Relaxed structures: SnGe3Se4

In SnGe3Se4, every Se atom was replaced by O, S or Te. Each began in the structure of SnGe3Se4, and the atoms and the lattice relaxed within its symmetry.

SnGe3Se4 (R-3m), unstable to distortion according to a learned potential, relaxed in PBEsol (VASP):
{"group": "R-3m", "cell": {"a": 3.994, "c": 39.355}, "sites": [["Ge", "3b", 0, 0, 0.5], ["Ge", "6c", 0, 0, 0.2468], ["Se", "6c", 0, 0, 0.1266], ["Se", "6c", 0, 0, 0.3799], ["Sn", "3a", 0, 0, 0]]}

SnGe3Se4 (R-3m), unstable to distortion according to a learned potential, relaxed in r2SCAN (VASP):
{"group": "R-3m", "cell": {"a": 4.037, "c": 39.744}, "sites": [["Ge", "3b", 0, 0, 0.5], ["Ge", "6c", 0, 0, 0.2469], ["Se", "6c", 0, 0, 0.1265], ["Se", "6c", 0, 0, 0.3796], ["Sn", "3a", 0, 0, 0]]}

SnGe3O4 (R-3m), unstable to distortion according to a learned potential, relaxed in PBEsol (VASP):
{"group": "R-3m", "cell": {"a": 2.963, "c": 45.896}, "sites": [["Ge", "3b", 0, 0, 0.5], ["Ge", "6c", 0, 0, 0.2584], ["O", "6c", 0, 0, 0.146], ["O", "6c", 0, 0, 0.382], ["Sn", "3a", 0, 0, 0]]}

SnGe3S4 (R-3m), unstable to distortion according to a learned potential, relaxed in PBEsol (VASP):
{"group": "R-3m", "cell": {"a": 3.835, "c": 37.894}, "sites": [["Ge", "3b", 0, 0, 0.5], ["Ge", "6c", 0, 0, 0.2465], ["S", "6c", 0, 0, 0.1268], ["S", "6c", 0, 0, 0.3803], ["Sn", "3a", 0, 0, 0]]}

SnGe3S4 (R-3m), unstable to distortion according to a learned potential, relaxed in r2SCAN (VASP):
{"group": "R-3m", "cell": {"a": 3.878, "c": 38.255}, "sites": [["Ge", "3b", 0, 0, 0.5], ["Ge", "6c", 0, 0, 0.2466], ["S", "6c", 0, 0, 0.1267], ["S", "6c", 0, 0, 0.3799], ["Sn", "3a", 0, 0, 0]]}

SnGe3S4 (R-3m), held on the lattice of SnGe3Se4, relaxed in PBEsol (VASP):
{"group": "R-3m", "cell": {"a": 3.994, "c": 39.356}, "sites": [["Ge", "3b", 0, 0, 0.5], ["Ge", "6c", 0, 0, 0.2469], ["S", "6c", 0, 0, 0.1265], ["S", "6c", 0, 0, 0.3797], ["Sn", "3a", 0, 0, 0]]}

SnGe3S4 (R-3m), held on the lattice of SnGe3Se4, relaxed in r2SCAN (VASP):
{"group": "R-3m", "cell": {"a": 4.038, "c": 39.739}, "sites": [["Ge", "3b", 0, 0, 0.5], ["Ge", "6c", 0, 0, 0.247], ["S", "6c", 0, 0, 0.1264], ["S", "6c", 0, 0, 0.3794], ["Sn", "3a", 0, 0, 0]]}
